BaAg2GaSn (Imm2)

The starting structure is a calculated one from the Alexandria database (agm005003823).

r2SCAN: meta-GGA DFT (our DFT code), gave the structure
PBEsol: plane-wave DFT (our DFT code), relaxed for itself

Computing times, on virtual CPUs of a shared AMD EPYC server
Method | k-points | One run
r2SCAN (our DFT code) | 9×9×9 | 2.2 min on 1 CPU
r2SCAN (VASP) | 9×9×9 | not given
PBEsol (our DFT code) | 9×9×9 | 90 s on 1 CPU
r2SCAN+SOC (our DFT code) | 9×9×9 | 3 min on 2 CPUs
r2SCAN-L (VASP) | 9×9×9 | not given
HSE06 (our DFT code) | 7×7×7 | 2.1 min on 6 CPUs
HSEsol (our DFT code) | 7×7×7 | 3.5 min on 6 CPUs
One run is the wall time to compute the 5-atom cell from scratch, at fixed geometry with those k-points, plus any analysis of its bands, orbitals and charges, which differs between methods.

The plasma energy is the unscreened one, from the bands' slopes on the Fermi surface, which was sampled on a fine grid of its own, and not on the k-mesh. It is not the plasmon's energy, which is shifted by transitions between bands. Among metals that have been measured, Drude fits to optical data mostly come within 10% of such values for simple and noble metals. They are up to about 40% lower for transition metals and their compounds, and lower still for strongly correlated ones. The mean over directions is a root mean square. The product ρλ of resistivity and mean free path follows from the Fermi surface alone, which was sampled on a fine grid of its own, and not on the k-mesh. It assumes one mean free path λ for all electrons, and gives neither ρ nor λ by itself. The smaller it is, the less resistivity a thin film's or wire's surfaces add. As a guide to real films it is rough: among metals that have been measured, fits to resistivity against thickness match it for some, and are larger for most, at times tenfold. The mean over directions is a harmonic one.

Property | Method and value
Formation energy (eV/atom) | r2SCAN gives −0.380, PBEsol gives −0.376
Volume per atom (Å³) | r2SCAN gives 25.14, PBEsol gives 24.15
Drude plasma energy (mean over directions), in eV | r2SCAN gives 4.17, PBEsol gives 4.30
Resistivity times mean free path, ρλ (mean over directions), in 10⁻¹⁶ Ω m² | r2SCAN gives 23.2, PBEsol gives 18.3

It has no band gap in r2SCAN. It has none in HSE06 or HSEsol either.

At 0 K, PBEsol finds no imaginary vibration in a supercell of 135 atoms.

The crystal is orthorhombic (Imm2). Its primitive cell in POSCAR format:
BaAg2GaSn
1.0
-4.6132 0 0
0 4.7684 0
2.3066 -2.3842 -5.7145
Ga Ag Sn Ba
1 2 1 1
Direct
0.3849 0.3849 0.7698
0.6153 0.6153 0.2306
0.272 0.772 0.5441
0.747 0.247 0.494
0.9998 0.9998 0.9995